Relaxed structures: GeTaCSn

In GeTaCSn, every Ta atom was replaced by V, Zr, Hf or Pb. Each began in the structure of GeTaCSn, and the atoms and the lattice relaxed within its symmetry.

GePbCSn (P3m1), unstable to distortion according to a learned potential, relaxed in PBEsol (VASP):
{"group": "P3m1", "cell": {"a": 3.481, "c": 8.387}, "sites": [["C", "1a", 0, 0, 0.1163], ["Ge", "1c", "2/3", "1/3", 0.6999], ["Pb", "1a", 0, 0, 0.4025], ["Sn", "1c", "2/3", "1/3", 0.0312]]}

GeVCSn (P3m1), held on the lattice of GeTaCSn, spin-polarized, relaxed in PBEsol (VASP):
{"group": "P3m1", "cell": {"a": 3.314, "c": 7.574}, "sites": [["C", "1a", 0, 0, 0.1592], ["Ge", "1c", "2/3", "1/3", 0.6499], ["Sn", "1c", "2/3", "1/3", 0.0295], ["V", "1a", 0, 0, 0.4114]]}
